Relaxed structures: IrPt2PdSi4

In IrPt2PdSi4, every Ir atom was replaced by Co or Ni. Each began in the structure of IrPt2PdSi4, and the atoms and the lattice relaxed within its symmetry.

CoPt2PdSi4 (Pm), relaxed in PBEsol (VASP):
{"group": "Pm", "cell": {"a": 5.419, "b": 3.465, "c": 5.91, "beta": 90.45}, "sites": [["Co", "1b", 0.9951, 0.5, 0.1965], ["Pd", "1b", 0.4925, 0.5, 0.3052], ["Pt", "1a", 0.0024, 0, 0.8141], ["Pt", "1a", 0.4988, 0, 0.6917], ["Si", "1a", 0.1625, 0, 0.4028], ["Si", "1a", 0.7024, 0, 0.0962], ["Si", "1b", 0.3122, 0.5, 0.9301], ["Si", "1b", 0.8341, 0.5, 0.5633]]}
